Relaxed structures from a DFT study of S on C's site in SiC (F-43m)

They can include metastable forms, forms that only their symmetry keeps from distorting, and reference structures, such as a clean host or a free molecule. Many lattices were held, and may come from another functional.

A supercell with the defect (31 C, 1 S and 32 Si atoms, charge +2), relaxed in r2SCAN:
64
Lattice="0 8.7081 0 -8.7081 0 0 0 0 8.7081" pbc="T T T"
Si -4.339 0 0
Si -2.192 2.178 0
Si 0 4.37 0
Si -6.531 6.516 0
S -7.62 1.089 1.089
C -3.266 1.089 1.089
C -5.421 3.288 1.092
C -1.11 3.288 1.085
C -7.62 5.443 1.089
C -3.266 5.443 1.089
C -5.421 7.598 1.085
C -1.11 7.598 1.092
Si -2.192 0 2.177
Si -4.339 2.178 2.177
Si -6.531 4.37 2.177
Si -2.198 4.376 2.186
Si -4.333 6.51 2.186
Si 0 6.516 2.177
Si -0.165 2.343 2.343
Si -6.366 8.543 2.343
C -5.421 1.093 3.288
C -1.11 1.085 3.287
C -7.616 3.288 3.287
C -3.268 3.268 3.268
C -5.441 5.44 3.268
C -1.091 5.446 3.268
C -7.623 7.598 3.288
C -3.263 7.618 3.268
Si 0 0 4.37
Si -6.531 2.178 4.37
Si -2.198 2.186 4.376
Si -4.352 4.357 4.357
Si -0.009 4.376 4.376
Si -6.522 6.51 4.376
Si -2.18 6.529 4.357
Si -4.333 8.7 4.376
C -7.62 1.089 5.443
C -3.266 1.089 5.443
C -5.441 3.268 5.44
C -1.091 3.268 5.445
C -7.62 5.443 5.443
C -3.266 5.443 5.443
C -5.441 7.618 5.445
C -1.091 7.618 5.44
Si -6.531 0 6.516
Si -4.333 2.186 6.51
Si 0 2.178 6.516
Si -6.522 4.376 6.51
Si -2.18 4.357 6.529
Si -4.352 6.529 6.529
Si -0.009 6.51 6.51
Si -2.198 8.7 6.51
C -5.421 1.085 7.598
C -1.11 1.093 7.598
C -7.623 3.288 7.598
C -3.263 3.268 7.618
C -5.441 5.446 7.618
C -1.091 5.44 7.618
C -7.616 7.598 7.598
C -3.268 7.618 7.618
Si -6.366 2.343 8.543
Si -0.165 8.543 8.543
Si -4.333 4.376 8.7
Si -2.198 6.51 8.7

A supercell with the defect (107 C, 1 S and 108 Si atoms, charge +2), relaxed in r2SCAN:
216
Lattice="0 13.0622 0 -13.0622 0 0 0 0 13.0622" pbc="T T T"
Si -8.683 0 0
Si -2.202 2.177 0
Si 0 4.379 0
Si -10.885 10.861 0
S -11.973 1.089 1.088
C -7.614 1.089 1.089
C -3.271 1.088 1.089
C -9.771 3.291 1.091
C -5.443 3.268 1.089
C -1.113 3.29 1.086
C -11.974 5.448 1.089
C -7.609 5.453 1.092
C -3.276 5.453 1.085
C -9.795 7.62 1.089
C -5.443 7.62 1.089
C -1.091 7.619 1.089
C -11.974 9.791 1.089
C -7.609 9.786 1.085
C -3.276 9.786 1.092
C -9.772 11.949 1.086
C -1.114 11.948 1.092
C -5.443 11.971 1.089
Si -2.202 -0.001 2.178
Si -8.683 2.178 2.177
Si -4.362 2.181 2.18
Si -10.885 4.379 2.177
Si -6.526 4.359 2.179
Si -2.211 4.388 2.186
Si -8.704 6.536 2.179
Si -4.36 6.538 2.18
Si -0.003 6.539 2.18
Si -10.882 8.701 2.18
Si -6.525 8.702 2.18
Si -2.182 8.703 2.18
Si -8.674 10.851 2.186
Si -4.359 10.881 2.18
Si -0.001 10.86 2.178
Si -6.524 13.059 2.18
Si -0.171 2.347 2.348
Si -10.715 12.891 2.348
C -9.772 1.091 3.29
C -5.443 1.088 3.268
C -1.114 1.085 3.291
C -11.971 3.29 3.29
C -7.619 3.267 3.267
C -3.272 3.269 3.27
C -9.795 5.444 3.267
C -5.443 5.445 3.268
C -1.093 5.449 3.27
C -11.974 7.619 3.268
C -7.618 7.619 3.268
C -3.268 7.62 3.268
C -9.793 9.79 3.27
C -5.442 9.794 3.268
C -1.09 9.795 3.267
C -11.977 11.948 3.291
C -7.614 11.97 3.27
C -3.267 11.972 3.267
Si -0.001 -0.001 4.379
Si -10.885 2.177 4.379
Si -6.526 2.18 4.358
Si -2.211 2.187 4.388
Si -8.705 4.357 4.357
Si -4.361 4.361 4.361
Si -0.009 4.388 4.388
Si -10.883 6.536 4.358
Si -6.53 6.532 4.358
Si -2.184 6.538 4.361
Si -8.701 8.701 4.361
Si -4.355 8.707 4.358
Si -0.002 8.703 4.359
Si -10.876 10.851 4.388
Si -6.524 10.878 4.361
Si -2.18 10.882 4.357
Si -8.674 13.053 4.388
Si -4.359 13.06 4.359
C -11.974 1.088 5.448
C -9.796 3.267 5.444
C -5.443 3.267 5.445
C -1.093 3.269 5.449
C -7.62 5.443 5.443
C -3.268 5.445 5.445
C -9.795 7.619 5.445
C -5.443 7.619 5.444
C -1.091 7.62 5.445
C -7.618 9.794 5.445
C -3.266 9.796 5.443
C -9.793 11.97 5.449
C -5.442 11.972 5.445
C -1.09 11.972 5.444
C -7.609 1.092 5.453
C -3.276 1.085 5.454
C -11.971 5.453 5.453
C -11.977 9.786 5.454
Si -8.704 2.18 6.536
Si -4.36 2.18 6.538
Si -0.003 2.181 6.539
Si -10.883 4.359 6.536
Si -6.53 4.358 6.532
Si -2.184 4.361 6.538
Si -8.704 6.532 6.532
Si -4.356 6.533 6.533
Si -0.003 6.538 6.537
Si -10.882 8.702 6.538
Si -6.529 8.706 6.533
Si -2.181 8.707 6.532
Si -8.701 10.878 6.538
Si -4.355 10.882 6.532
Si -0.002 10.881 6.536
Si -10.882 13.059 6.539
Si -6.525 13.059 6.537
Si -2.182 13.06 6.536
C -9.795 1.088 7.62
C -5.443 1.088 7.62
C -1.091 1.088 7.62
C -11.974 3.268 7.62
C -7.617 3.267 7.619
C -3.268 3.267 7.62
C -9.795 5.445 7.619
C -5.443 5.444 7.62
C -1.091 5.445 7.62
C -11.974 7.62 7.62
C -7.619 7.62 7.62
C -3.267 7.619 7.62
C -9.795 9.794 7.62
C -5.443 9.796 7.62
C -1.091 9.794 7.619
C -11.974 11.971 7.62
C -7.618 11.972 7.62
C -3.268 11.972 7.619
Si -10.881 2.181 8.7
Si -6.524 2.18 8.701
Si -2.181 2.18 8.703
Si -8.701 4.362 8.701
Si -4.355 4.358 8.707
Si -0.002 4.359 8.703
Si -10.882 6.538 8.701
Si -6.529 6.534 8.706
Si -2.18 6.532 8.707
Si -8.704 8.707 8.707
Si -4.356 8.706 8.706
Si -0.003 8.702 8.702
Si -10.883 10.881 8.703
Si -6.53 10.882 8.707
Si -2.184 10.878 8.701
Si -8.704 13.06 8.703
Si -4.36 13.059 8.702
Si -0.003 13.059 8.701
C -11.974 1.089 9.791
C -7.609 1.085 9.786
C -3.276 1.092 9.786
C -9.792 3.27 9.79
C -5.442 3.267 9.794
C -1.09 3.267 9.796
C -7.617 5.445 9.794
C -3.266 5.443 9.797
C -11.977 5.453 9.786
C -9.795 7.62 9.794
C -5.443 7.62 9.796
C -1.091 7.619 9.795
C -11.971 9.786 9.786
C -7.62 9.797 9.797
C -3.268 9.794 9.795
C -9.795 11.972 9.796
C -5.443 11.972 9.795
C -1.093 11.97 9.791
Si -10.885 0 10.86
Si -8.674 2.187 10.851
Si -4.359 2.18 10.881
Si 0 2.178 10.86
Si -10.875 4.388 10.851
Si -6.524 4.362 10.878
Si -2.18 4.357 10.882
Si -8.701 6.538 10.878
Si -4.355 6.532 10.881
Si -0.002 6.536 10.881
Si -10.883 8.703 10.881
Si -6.53 8.707 10.881
Si -2.184 8.701 10.878
Si -8.705 10.882 10.882
Si -4.361 10.878 10.878
Si -0.009 10.851 10.851
Si -6.526 13.06 10.881
Si -2.211 13.053 10.851
C -9.771 1.086 11.948
C -1.113 1.091 11.949
C -11.976 3.291 11.948
C -11.971 11.949 11.949
C -5.443 1.088 11.972
C -7.613 3.27 11.97
C -3.267 3.267 11.973
C -9.792 5.449 11.97
C -5.442 5.445 11.972
C -1.09 5.444 11.973
C -11.974 7.62 11.972
C -7.617 7.62 11.972
C -3.268 7.619 11.972
C -9.796 9.795 11.973
C -5.443 9.794 11.972
C -1.093 9.79 11.97
C -7.619 11.972 11.973
C -3.272 11.97 11.97
Si -10.713 2.349 12.89
Si -0.171 12.891 12.892
Si -6.523 2.181 13.059
Si -8.674 4.388 13.052
Si -4.359 4.359 13.06
Si -10.881 6.539 13.059
Si -6.524 6.538 13.059
Si -2.181 6.536 13.06
Si -8.704 8.703 13.06
Si -4.36 8.702 13.059
Si -0.003 8.701 13.059
Si -6.526 10.881 13.06
Si -2.211 10.851 13.053
Si -4.362 13.059 13.059

A supercell with the defect (31 C, 1 S and 32 Si atoms, charge +2), relaxed in HSE06 with r2SCAN's correction to the forces for the k-mesh:
64
Lattice="0 8.6873 0 -8.6873 0 0 0 0 8.6873" pbc="T T T"
S -7.603 1.085 1.087
C -3.259 1.085 1.087
C -5.409 3.278 1.091
C -1.109 3.279 1.082
C -7.602 5.429 1.087
C -3.259 5.429 1.087
C -5.409 7.579 1.082
C -1.109 7.579 1.091
Si -2.186 0.001 2.171
Si -4.327 2.173 2.171
Si -6.514 4.36 2.171
Si -2.192 4.366 2.179
Si -4.321 6.495 2.179
Si 0.001 6.501 2.171
Si -0.165 2.339 2.337
Si -6.348 8.522 2.337
C -5.409 1.089 3.281
C -1.109 1.081 3.28
C -7.598 3.279 3.281
C -3.261 3.259 3.261
C -5.428 5.427 3.261
C -1.089 5.431 3.261
C -7.606 7.579 3.28
C -3.256 7.599 3.261
Si -4.34 4.347 4.345
Si -2.173 6.514 4.345
Si 0.001 0.001 4.358
Si -6.514 2.173 4.358
Si -2.192 2.181 4.364
Si -0.008 4.366 4.364
Si -6.506 6.495 4.364
Si -4.321 8.68 4.364
C -7.602 1.085 5.431
C -3.259 1.085 5.431
C -5.429 3.259 5.429
C -1.089 3.259 5.433
C -7.602 5.429 5.431
C -3.259 5.429 5.43
C -5.428 7.599 5.433
C -1.089 7.599 5.428
Si -6.514 0.001 6.499
Si -4.322 2.181 6.493
Si 0.001 2.173 6.499
Si -2.174 4.347 6.512
Si -6.506 4.366 6.493
Si -4.34 6.514 6.512
Si -0.008 6.495 6.493
Si -2.192 8.68 6.493
C -5.409 1.08 7.581
C -1.109 1.089 7.58
C -7.607 3.278 7.581
C -3.257 3.259 7.6
C -5.429 5.431 7.6
C -1.089 5.427 7.6
C -7.598 7.579 7.58
C -3.261 7.599 7.6
Si -6.349 2.338 8.521
Si -0.165 8.522 8.52
Si -4.327 0.001 8.686
Si -2.186 2.173 8.686
Si -4.322 4.366 8.678
Si 0.001 4.36 8.686
Si -6.514 6.501 8.686
Si -2.192 6.495 8.678

A supercell with the defect (31 C, 1 S and 32 Si atoms, charge +2), relaxed in PBEsol with r2SCAN's correction to the forces for the k-mesh:
64
Lattice="0 8.7165 0 -8.7165 0 0 0 0 8.7165" pbc="T T T"
S -7.627 1.089 1.09
C -3.27 1.089 1.091
C -5.426 3.291 1.096
C -1.113 3.29 1.084
C -7.628 5.447 1.091
C -3.27 5.447 1.091
C -5.426 7.603 1.084
C -1.113 7.603 1.097
Si -2.194 0.001 2.179
Si -4.342 2.18 2.178
Si -6.536 4.375 2.178
Si -2.199 4.38 2.187
Si -4.336 6.517 2.187
Si 0.001 6.523 2.179
Si -0.167 2.347 2.346
Si -6.369 8.549 2.346
C -5.426 1.095 3.292
C -1.113 1.082 3.293
C -7.622 3.29 3.292
C -3.272 3.27 3.272
C -5.447 5.445 3.272
C -1.093 5.449 3.272
C -7.634 7.603 3.293
C -3.268 7.624 3.272
Si 0.001 0.001 4.373
Si -6.536 2.18 4.373
Si -2.199 2.189 4.379
Si -4.355 4.362 4.36
Si -0.008 4.38 4.379
Si -6.528 6.517 4.379
Si -2.181 6.536 4.36
Si -4.336 8.709 4.379
C -7.628 1.089 5.449
C -3.27 1.089 5.449
C -5.447 3.27 5.447
C -7.628 5.447 5.449
C -3.27 5.447 5.449
C -1.093 7.624 5.447
C -1.092 3.27 5.451
C -5.447 7.624 5.451
Si -6.536 0.001 6.521
Si -4.336 2.189 6.515
Si 0.001 2.18 6.521
Si -6.527 4.381 6.515
Si -2.181 4.362 6.534
Si -4.355 6.536 6.534
Si -0.008 6.517 6.515
Si -2.199 8.709 6.515
C -5.426 1.083 7.605
C -1.113 1.095 7.605
C -7.634 3.291 7.605
C -3.267 3.27 7.626
C -5.447 5.449 7.626
C -1.092 5.445 7.626
C -7.622 7.603 7.605
C -3.272 7.624 7.626
Si -6.368 2.348 8.547
Si -0.167 8.55 8.548
Si -4.342 0.001 8.715
Si -2.194 2.18 8.715
Si -4.336 4.381 8.707
Si 0.001 4.375 8.715
Si -6.536 6.523 8.715
Si -2.199 6.517 8.707
